Relaxed structures: Ge5SiC2

In Ge5SiC2, one Ge atom in 20 (next to 3 Ge and 1 Si) was replaced by Ga or As. All runs used one cell of 32 atoms, in which the atoms and the lattice relaxed.

Ge5SiC2 (P3m1), relaxed in PBEsol (GPAW):
{"group": "P3m1", "cell": {"a": 3.58, "c": 12.051}, "sites": [["C", "1a", 0, 0, 0.0743], ["C", "1c", "2/3", "1/3", 0.8609], ["Ge", "1a", 0, 0, 0.6038], ["Ge", "1a", 0, 0, 0.9092], ["Ge", "1b", "1/3", "2/3", 0.1226], ["Ge", "1b", "1/3", "2/3", 0.3265], ["Ge", "1c", "2/3", "1/3", 0.6947], ["Si", "1a", 0, 0, 0.4081]]}

Ga substituting for Ge (next to 3 Ge and 1 Si) in Ge5SiC2 (P3m1), 1 in 20, relaxed in PBEsol (GPAW):
{"group": "P3m1", "cell": {"a": 7.121, "c": 12.132}, "sites": [["C", "1a", 0, 0, 0.9245], ["C", "1b", "1/3", "2/3", 0.1405], ["C", "3d", 0.0004, 0.5002, 0.9267], ["C", "3d", 0.3339, 0.1669, 0.1379], ["Ga", "1a", 0, 0, 0.4062], ["Ge", "1a", 0, 0, 0.0885], ["Ge", "1b", "1/3", "2/3", 0.3068], ["Ge", "1c", "2/3", "1/3", 0.6739], ["Ge", "1c", "2/3", "1/3", 0.8774], ["Ge", "3d", 0.0001, 0.5, 0.0906], ["Ge", "3d", 0.1676, 0.3352, 0.877], ["Ge", "3d", 0.1684, 0.3368, 0.675], ["Ge", "3d", 0.3229, 0.1615, 0.3024], ["Ge", "3d", 0.5026, 0.0052, 0.3948], ["Si", "1a", 0, 0, 0.5983], ["Si", "3d", 0.5003, 0.0005, 0.5902]]}

As substituting for Ge (next to 3 Ge and 1 Si) in Ge5SiC2 (P3m1), 1 in 20, relaxed in PBEsol (GPAW):
{"group": "P3m1", "cell": {"a": 7.185, "c": 12.029}, "sites": [["As", "1a", 0, 0, 0.393], ["C", "1a", 0, 0, 0.926], ["C", "1b", "1/3", "2/3", 0.1374], ["C", "3d", 0.3329, 0.1665, 0.1393], ["C", "3d", 0.5005, 0.0011, 0.9251], ["Ge", "1a", 0, 0, 0.0917], ["Ge", "1b", "1/3", "2/3", 0.3032], ["Ge", "1c", "2/3", "1/3", 0.674], ["Ge", "1c", "2/3", "1/3", 0.8782], ["Ge", "3d", 0.0003, 0.5001, 0.0905], ["Ge", "3d", 0.006, 0.503, 0.397], ["Ge", "3d", 0.1662, 0.3324, 0.8781], ["Ge", "3d", 0.1668, 0.3337, 0.6732], ["Ge", "3d", 0.3437, 0.1719, 0.3053], ["Si", "1a", 0, 0, 0.5924], ["Si", "3d", 0.5002, 0.0005, 0.5928]]}
